Computed properties of Y2GaSn2As (Amm2)

Y2GaSn2As was built from Y2GaSn2Bi (Amm2; itself made from YAlGe by substitution) by replacing Bi by As.

How was it computed?
VASP relaxed the cell in PBE, with PBE PAW potentials (Ga_d, As, Y_sv, Sn_d), a 450 eV cutoff, Gaussian smearing of 0.1 eV. A copy was also relaxed with the machine-learned potential PET-OMAD-S.

Computing times, on virtual CPUs of a shared server
Method | k-points | One run
PBE (VASP) | 6×9×9 | 4.7 min on 1 CPU
PET-OMAD-S | n/a | under 1 s on 1 CPU
One run is the wall time to compute the 6-atom cell from scratch, at fixed geometry with those k-points, plus any analysis of its bands, orbitals and charges, which differs between methods.

The density of states is a broadened average over interpolated bands, and can be 20% or more from the value at the Fermi level itself. The k-mesh alone can make changes of about 3% in the density of states, so its trend here is hardly resolved.

Where are the atoms?
The crystal is orthorhombic (Amm2). Its primitive cell in POSCAR format:
Y2GaSn2As
1.0
6.1674 0 0
0 2.2075 5.3331
0 -2.2075 5.3331
Ga Y Sn As
1 2 2 1
Direct
0 0.363 0.363
0 0.6722 0.6722
0.5 0.329 0.329
0.7572 0.9941 0.9941
0.2428 0.9941 0.9941
0.5 0.6477 0.6477

What is known of its stability?
At 0 K, PET-OMAD-S finds no imaginary vibration in a supercell of 48 atoms.

What does the calculation predict?
Property | PBE | PET-OMAD-S
Formation energy (eV/atom) | −0.617 | −0.689
Volume per atom (Å³) | 24.20 | 22.98
Bulk modulus (GPa) | n/a | 69
Density of states at E_F (states/eV per atom) | 0.42 | n/a

It has no band gap in PBE.